Relaxed structures: FeCo3

Films of FeCo3 with (100) faces were cut to different thicknesses. Each has the bulk's composition, and bare surfaces. The in-plane lattice was held at the bulk's, and all atoms relaxed.

FeCo3 (I4/mmm), spin-polarized, relaxed in PBEsol:
{"group": "I4/mmm", "cell": {"a": 3.489, "c": 13.976}, "sites": [["Co", "4c", 0, 0.5, 0], ["Co", "4d", 0, 0.5, 0.25], ["Co", "4e", 0, 0, 0.3742], ["Fe", "4e", 0, 0, 0.1239]]}

FeCo3 (I4/mmm), spin-polarized, relaxed in r2SCAN:
{"group": "I4/mmm", "cell": {"a": 3.527, "c": 14.222}, "sites": [["Co", "4c", 0, 0.5, 0], ["Co", "4d", 0, 0.5, 0.25], ["Co", "4e", 0, 0, 0.3734], ["Fe", "4e", 0, 0, 0.1232]]}

The (100) surface of FeCo3 (I4/mmm), 3.5 Å film, spin-polarized, relaxed in PBEsol:
16
Lattice="13.976 0 0 0 3.4886 0 0 0 14.7444" pbc="T T F"
Fe 5.233 1.744 6.336
Fe 8.743 1.744 6.336
Co 6.988 0 6.427
Co 3.361 0 6.615
Co 10.615 0 6.615
Co 0 0 6.739
Co 1.723 1.744 6.758
Co 12.253 1.744 6.758
Co 5.265 0 7.987
Co 8.711 0 7.987
Co 6.988 1.744 8.006
Co 3.627 1.744 8.129
Co 10.349 1.744 8.129
Co 0 1.744 8.317
Fe 1.755 0 8.409
Fe 12.221 0 8.409

The (100) surface of FeCo3 (I4/mmm), 3.5 Å film, spin-polarized, relaxed in r2SCAN:
16
Lattice="14.2342 0 0 0 3.5248 0 0 0 14.7444" pbc="T T F"
Co 0 0 6.423
Co 1.829 1.762 6.472
Fe 5.419 1.762 6.466
Fe 8.815 1.762 6.466
Co 12.405 1.762 6.472
Co 3.577 0 6.557
Co 10.657 0 6.557
Co 7.117 0 6.689
Co 0 1.762 8.055
Co 3.54 1.762 8.187
Co 10.694 1.762 8.187
Fe 1.698 0 8.279
Co 5.288 0 8.273
Co 8.946 0 8.273
Fe 12.536 0 8.279
Co 7.117 1.762 8.321

The (100) surface of FeCo3 (I4/mmm), 5.2 Å film, spin-polarized, relaxed in PBEsol:
24
Lattice="13.976 0 0 0 3.4886 0 0 0 16.4888" pbc="T T F"
Co 0 0 6.511
Co 3.462 0 6.541
Co 10.514 0 6.541
Co 1.742 1.744 6.535
Fe 5.236 1.744 6.544
Fe 8.74 1.744 6.544
Co 12.234 1.744 6.535
Co 6.988 0 6.556
Fe 1.709 0 8.244
Co 5.214 0 8.244
Co 8.762 0 8.244
Fe 12.267 0 8.244
Co 0 1.744 8.244
Co 3.457 1.744 8.244
Co 6.988 1.744 8.244
Co 10.519 1.744 8.244
Co 3.462 0 9.948
Co 6.988 0 9.933
Co 10.514 0 9.948
Fe 5.236 1.744 9.945
Fe 8.74 1.744 9.945
Co 0 0 9.978
Co 1.742 1.744 9.954
Co 12.234 1.744 9.954

The (100) surface of FeCo3 (I4/mmm), 5.2 Å film, spin-polarized, relaxed in r2SCAN:
24
Lattice="14.2342 0 0 0 3.5248 0 0 0 16.4888" pbc="T T F"
Co 0 0 6.42
Co 3.516 0 6.531
Co 10.718 0 6.531
Co 1.771 1.762 6.465
Fe 5.346 1.762 6.513
Fe 8.888 1.762 6.513
Co 12.463 1.762 6.465
Co 7.117 0 6.61
Fe 1.674 0 8.244
Co 5.245 0 8.244
Co 8.989 0 8.244
Fe 12.56 0 8.244
Co 0 1.762 8.244
Co 3.483 1.762 8.244
Co 7.117 1.762 8.244
Co 10.751 1.762 8.244
Co 7.117 0 9.879
Co 3.516 0 9.957
Co 10.718 0 9.957
Co 1.771 1.762 10.024
Fe 5.346 1.762 9.976
Fe 8.888 1.762 9.976
Co 12.463 1.762 10.024
Co 0 0 10.068

The (100) surface of FeCo3 (I4/mmm), 7.0 Å film, spin-polarized, relaxed in PBEsol:
32
Lattice="13.976 0 0 0 3.4886 0 0 0 18.2332" pbc="T T F"
Co 6.988 0 6.51
Fe 5.18 1.744 6.485
Fe 8.796 1.744 6.485
Co 0 0 6.584
Co 3.378 0 6.562
Co 10.598 0 6.562
Co 1.689 1.744 6.596
Co 12.287 1.744 6.596
Co 6.988 1.744 8.129
Co 5.203 0 8.162
Co 8.773 0 8.162
Co 3.454 1.744 8.244
Co 10.522 1.744 8.244
Fe 1.699 0 8.334
Fe 12.277 0 8.334
Co 0 1.744 8.344
Co 6.988 0 9.889
Fe 5.289 1.744 9.899
Fe 8.686 1.744 9.899
Co 3.534 0 9.99
Co 10.442 0 9.99
Co 0 0 10.104
Co 1.785 1.744 10.071
Co 12.191 1.744 10.071
Co 5.299 0 11.637
Co 8.677 0 11.637
Co 6.988 1.744 11.649
Fe 1.808 0 11.749
Fe 12.168 0 11.749
Co 0 1.744 11.723
Co 3.61 1.744 11.671
Co 10.366 1.744 11.671

The (100) surface of FeCo3 (I4/mmm), 7.0 Å film, spin-polarized, relaxed in r2SCAN:
32
Lattice="14.2342 0 0 0 3.5248 0 0 0 18.2332" pbc="T T F"
Co 0 0 6.5
Co 3.529 0 6.523
Co 7.117 0 6.533
Co 10.705 0 6.523
Co 1.77 1.762 6.515
Fe 5.348 1.762 6.462
Fe 8.886 1.762 6.462
Co 12.464 1.762 6.515
Co 5.294 0 8.204
Co 8.94 0 8.204
Co 3.538 1.762 8.229
Co 7.117 1.762 8.195
Co 10.696 1.762 8.229
Fe 1.727 0 8.28
Fe 12.507 0 8.28
Co 0 1.762 8.256
Co 0 0 10.039
Co 3.579 0 10.005
Co 7.117 0 9.977
Co 10.655 0 10.005
Co 1.823 1.762 10.03
Fe 5.39 1.762 9.953
Fe 8.844 1.762 9.953
Co 12.411 1.762 10.03
Co 5.347 0 11.718
Co 8.887 0 11.718
Co 0 1.762 11.701
Co 3.588 1.762 11.71
Co 7.117 1.762 11.733
Co 10.646 1.762 11.71
Fe 1.769 0 11.772
Fe 12.465 0 11.772

The (100) surface of FeCo3 (I4/mmm), 8.7 Å film, spin-polarized, relaxed in PBEsol:
40
Lattice="13.976 0 0 0 3.4886 0 0 0 19.9776" pbc="T T F"
Co 0 0 6.534
Fe 5.242 1.744 6.544
Fe 8.734 1.744 6.544
Co 3.458 0 6.564
Co 6.988 0 6.583
Co 10.518 0 6.564
Co 1.748 1.744 6.55
Co 12.228 1.744 6.55
Co 5.221 0 8.234
Co 8.755 0 8.234
Co 0 1.744 8.237
Co 3.475 1.744 8.239
Co 6.988 1.744 8.24
Co 10.501 1.744 8.239
Fe 1.719 0 8.254
Fe 12.257 0 8.254
Co 0 0 9.989
Co 3.488 0 9.989
Co 6.988 0 9.989
Co 10.488 0 9.989
Co 1.755 1.744 9.989
Fe 5.252 1.744 9.989
Fe 8.723 1.744 9.989
Co 12.22 1.744 9.989
Fe 1.719 0 11.724
Co 5.221 0 11.744
Co 8.755 0 11.744
Fe 12.257 0 11.724
Co 0 1.744 11.74
Co 3.475 1.744 11.739
Co 6.988 1.744 11.738
Co 10.501 1.744 11.739
Co 0 0 13.444
Co 3.458 0 13.414
Co 6.988 0 13.395
Co 10.518 0 13.414
Co 1.748 1.744 13.427
Fe 5.242 1.744 13.433
Fe 8.734 1.744 13.433
Co 12.228 1.744 13.427

The (100) surface of FeCo3 (I4/mmm), 8.7 Å film, spin-polarized, relaxed in r2SCAN:
40
Lattice="14.2342 0 0 0 3.5248 0 0 0 19.9776" pbc="T T F"
Co 0 0 6.407
Co 1.788 1.762 6.444
Co 12.446 1.762 6.444
Co 3.546 0 6.517
Co 10.689 0 6.517
Fe 5.366 1.762 6.5
Fe 8.868 1.762 6.5
Co 7.117 0 6.596
Co 0 1.762 8.142
Fe 1.704 0 8.224
Co 5.277 0 8.244
Co 8.957 0 8.244
Fe 12.53 0 8.224
Co 3.514 1.762 8.225
Co 10.72 1.762 8.225
Co 7.117 1.762 8.259
Co 0 0 9.989
Co 3.518 0 9.989
Co 7.117 0 9.989
Co 10.716 0 9.989
Co 1.752 1.762 9.989
Fe 5.342 1.762 9.989
Fe 8.892 1.762 9.989
Co 12.482 1.762 9.989
Co 5.277 0 11.734
Co 8.957 0 11.734
Co 7.117 1.762 11.719
Fe 1.704 0 11.754
Fe 12.53 0 11.754
Co 0 1.762 11.836
Co 3.514 1.762 11.753
Co 10.72 1.762 11.753
Co 7.117 0 13.381
Co 3.546 0 13.461
Co 10.689 0 13.461
Co 1.788 1.762 13.533
Fe 5.366 1.762 13.478
Fe 8.868 1.762 13.478
Co 12.446 1.762 13.533
Co 0 0 13.57
